Relaxed structures: Zr3Ti2Zn

Films of Zr3Ti2Zn with (110) faces were cut to different thicknesses. Each has the bulk's composition, and bare surfaces. The in-plane lattice was held at the bulk's, and all atoms relaxed.

Zr3Ti2Zn (P4/mmm), relaxed in PBEsol:
{"group": "P4/mmm", "cell": {"a": 3.04, "c": 12.349}, "sites": [["Ti", "2h", 0.5, 0.5, 0.1702], ["Zn", "1d", 0.5, 0.5, 0.5], ["Zr", "1a", 0, 0, 0], ["Zr", "2g", 0, 0, 0.3391]]}

The (110) surface of Zr3Ti2Zn (P4/mmm), 4.3 Å film, relaxed in r2SCAN:
12
Lattice="12.2092 0 0 0 4.4126 0 0 0 15.1497" pbc="T T F"
Zr 0 2.206 6.515
Zr 4.105 2.206 6.491
Zr 8.104 2.206 6.491
Zn 6.105 0 6.713
Ti 2.07 0 6.752
Ti 10.14 0 6.752
Ti 2.07 2.206 8.398
Zn 6.105 2.206 8.436
Ti 10.14 2.206 8.398
Zr 0 0 8.635
Zr 4.105 0 8.659
Zr 8.104 0 8.659

The (110) surface of Zr3Ti2Zn (P4/mmm), 4.3 Å film, relaxed in PBEsol:
12
Lattice="12.3488 0 0 0 4.2992 0 0 0 15.1497" pbc="T T F"
Zr 0 2.15 6.524
Zr 4.111 2.15 6.517
Zr 8.238 2.15 6.517
Ti 2.068 0 6.741
Ti 10.281 0 6.741
Zn 6.174 0 6.761
Ti 2.068 2.15 8.409
Zn 6.174 2.15 8.389
Ti 10.281 2.15 8.409
Zr 0 0 8.626
Zr 4.111 0 8.633
Zr 8.238 0 8.633

The (110) surface of Zr3Ti2Zn (P4/mmm), 6.4 Å film, relaxed in r2SCAN:
18
Lattice="12.2092 0 0 0 4.4126 0 0 0 17.2994" pbc="T T F"
Zn 6.105 0 6.415
Zr 0 2.206 6.55
Zr 4.221 2.206 6.489
Zr 7.988 2.206 6.489
Ti 2.151 0 6.792
Ti 10.059 0 6.792
Zr 0 0 8.65
Zr 4.272 0 8.65
Zr 7.937 0 8.65
Ti 2.114 2.206 8.65
Zn 6.105 2.206 8.65
Ti 10.095 2.206 8.65
Ti 2.151 0 10.508
Ti 10.059 0 10.508
Zr 0 2.206 10.75
Zr 4.221 2.206 10.811
Zr 7.988 2.206 10.811
Zn 6.105 0 10.885

The (110) surface of Zr3Ti2Zn (P4/mmm), 6.4 Å film, relaxed in PBEsol:
18
Lattice="12.3488 0 0 0 4.2992 0 0 0 17.2994" pbc="T T F"
Zn 6.174 0 6.525
Zr 4.224 2.15 6.531
Zr 8.125 2.15 6.531
Zr 0 2.15 6.578
Ti 2.153 0 6.808
Ti 10.195 0 6.808
Zr 0 0 8.65
Zr 4.281 0 8.65
Zr 8.068 0 8.65
Ti 2.106 2.15 8.65
Zn 6.174 2.15 8.65
Ti 10.243 2.15 8.65
Ti 2.153 0 10.491
Ti 10.195 0 10.491
Zr 0 2.15 10.721
Zn 6.174 0 10.774
Zr 4.224 2.15 10.769
Zr 8.125 2.15 10.769

The (110) surface of Zr3Ti2Zn (P4/mmm), 8.6 Å film, relaxed in r2SCAN:
24
Lattice="12.2092 0 0 0 4.4126 0 0 0 19.4492" pbc="T T F"
Zr 0 2.206 6.428
Zr 4.166 2.206 6.415
Zr 8.043 2.206 6.415
Zn 6.105 0 6.512
Ti 2.1 0 6.705
Ti 10.109 0 6.705
Ti 2.105 2.206 8.493
Zn 6.105 2.206 8.518
Ti 10.105 2.206 8.493
Zr 0 0 8.617
Zr 4.171 0 8.63
Zr 8.038 0 8.63
Zr 0 2.206 10.832
Zr 4.171 2.206 10.819
Zr 8.038 2.206 10.819
Zn 6.105 0 10.931
Ti 2.105 0 10.956
Ti 10.105 0 10.956
Ti 2.1 2.206 12.744
Ti 10.109 2.206 12.744
Zn 6.105 2.206 12.937
Zr 0 0 13.021
Zr 4.166 0 13.034
Zr 8.043 0 13.034

The (110) surface of Zr3Ti2Zn (P4/mmm), 8.6 Å film, relaxed in PBEsol:
24
Lattice="12.3488 0 0 0 4.2992 0 0 0 19.4492" pbc="T T F"
Zr 0 2.15 6.479
Zr 4.194 2.15 6.513
Zr 8.155 2.15 6.513
Zn 6.174 0 6.62
Ti 2.115 0 6.726
Ti 10.234 0 6.726
Ti 2.056 2.15 8.528
Ti 10.293 2.15 8.528
Zr 0 0 8.642
Zr 4.172 0 8.642
Zr 8.177 0 8.642
Zn 6.174 2.15 8.589
Zr 0 2.15 10.807
Zr 4.172 2.15 10.807
Zr 8.177 2.15 10.807
Ti 2.056 0 10.921
Zn 6.174 0 10.86
Ti 10.293 0 10.921
Ti 2.115 2.15 12.723
Ti 10.234 2.15 12.723
Zn 6.174 2.15 12.829
Zr 4.194 0 12.936
Zr 8.155 0 12.936
Zr 0 0 12.97
